Relaxed structures: Ni2CoCuIn2

Biaxial strain was applied to Ni2CoCuIn2 in the (0001) plane. Positive strain is tensile. The atoms and the rest of the lattice relaxed, so that the only stress is the imposed one.

Ni2CoCuIn2 (P3m1), -3% biaxial strain in the (0001) plane, spin-polarized, relaxed in PBEsol (Quantum ESPRESSO):
{"group": "P3m1", "cell": {"a": 4.096, "c": 5.334}, "sites": [["Co", "1c", "2/3", "1/3", 0.8393], ["Cu", "1a", 0, 0, 0.0003], ["In", "1b", "1/3", "2/3", 0.6832], ["In", "1c", "2/3", "1/3", 0.3166], ["Ni", "1a", 0, 0, 0.5033], ["Ni", "1b", "1/3", "2/3", 0.1572]]}

Ni2CoCuIn2 (P3m1), -1.5% biaxial strain in the (0001) plane, spin-polarized, relaxed in PBEsol (Quantum ESPRESSO):
{"group": "P3m1", "cell": {"a": 4.159, "c": 5.261}, "sites": [["Co", "1c", "2/3", "1/3", 0.8345], ["Cu", "1a", 0, 0, 0], ["In", "1b", "1/3", "2/3", 0.684], ["In", "1c", "2/3", "1/3", 0.3161], ["Ni", "1a", 0, 0, 0.5027], ["Ni", "1b", "1/3", "2/3", 0.1628]]}

Ni2CoCuIn2 (P3m1), +1.5% biaxial strain in the (0001) plane, spin-polarized, relaxed in PBEsol (Quantum ESPRESSO):
{"group": "P3m1", "cell": {"a": 4.286, "c": 5.16}, "sites": [["Co", "1c", "2/3", "1/3", 0.8271], ["Cu", "1a", 0, 0, 0.9992], ["In", "1b", "1/3", "2/3", 0.6864], ["In", "1c", "2/3", "1/3", 0.3143], ["Ni", "1a", 0, 0, 0.5015], ["Ni", "1b", "1/3", "2/3", 0.1715]]}

Ni2CoCuIn2 (P3m1), +3% biaxial strain in the (0001) plane, spin-polarized, relaxed in PBEsol (Quantum ESPRESSO):
{"group": "P3m1", "cell": {"a": 4.35, "c": 5.124}, "sites": [["Co", "1c", "2/3", "1/3", 0.824], ["Cu", "1a", 0, 0, 0.999], ["In", "1b", "1/3", "2/3", 0.6876], ["In", "1c", "2/3", "1/3", 0.3132], ["Ni", "1a", 0, 0, 0.5012], ["Ni", "1b", "1/3", "2/3", 0.175]]}

Ni2CoCuIn2 (P3m1), +3% biaxial strain in the (0001) plane, other dimensions held, spin-polarized, relaxed in PBEsol (Quantum ESPRESSO):
{"group": "P3m1", "cell": {"a": 4.35, "c": 5.205}, "sites": [["Co", "1c", "2/3", "1/3", 0.8258], ["Cu", "1a", 0, 0, 0.999], ["In", "1b", "1/3", "2/3", 0.6873], ["In", "1c", "2/3", "1/3", 0.3133], ["Ni", "1a", 0, 0, 0.5017], ["Ni", "1b", "1/3", "2/3", 0.1729]]}
